Relaxed structures: AgIn2

In AgIn2, every In atom was replaced by Zn or Au. Each began in the structure of AgIn2, and the atoms and the lattice relaxed within its symmetry.

AgIn2 (I4/mcm), relaxed in PBEsol (our DFT code):
{"group": "I4/mcm", "cell": {"a": 6.792, "c": 5.665}, "sites": [["Ag", "4a", 0, 0, 0.25], ["In", "8h", 0.1552, 0.3448, 0.5]]}

AgIn2 (I4/mcm), relaxed in PBE (SIESTA):
{"group": "I4/mcm", "cell": {"a": 6.979, "c": 5.806}, "sites": [["Ag", "4a", 0, 0, 0.25], ["In", "8h", 0.1548, 0.3452, 0.5]]}

AgZn2 (I4/mcm), unstable to distortion according to a learned potential, relaxed in r2SCAN (our DFT code):
{"group": "I4/mcm", "cell": {"a": 6.117, "c": 5.402}, "sites": [["Ag", "4a", 0, 0, 0.25], ["Zn", "8h", 0.1474, 0.3526, 0.5]]}

AgZn2 (I4/mcm), unstable to distortion according to a learned potential, relaxed in PBE (SIESTA):
{"group": "I4/mcm", "cell": {"a": 6.181, "c": 5.399}, "sites": [["Ag", "4a", 0, 0, 0.25], ["Zn", "8h", 0.1478, 0.3522, 0.5]]}

AgAu2 (I4/mcm), unstable to distortion according to a learned potential, relaxed in PBEsol (our DFT code):
{"group": "I4/mcm", "cell": {"a": 6.361, "c": 5.307}, "sites": [["Ag", "4a", 0, 0, 0.25], ["Au", "8h", 0.1505, 0.3495, 0.5]]}

AgAu2 (I4/mcm), unstable to distortion according to a learned potential, relaxed in PBE (SIESTA):
{"group": "I4/mcm", "cell": {"a": 6.513, "c": 5.384}, "sites": [["Ag", "4a", 0, 0, 0.25], ["Au", "8h", 0.1507, 0.3493, 0.5]]}
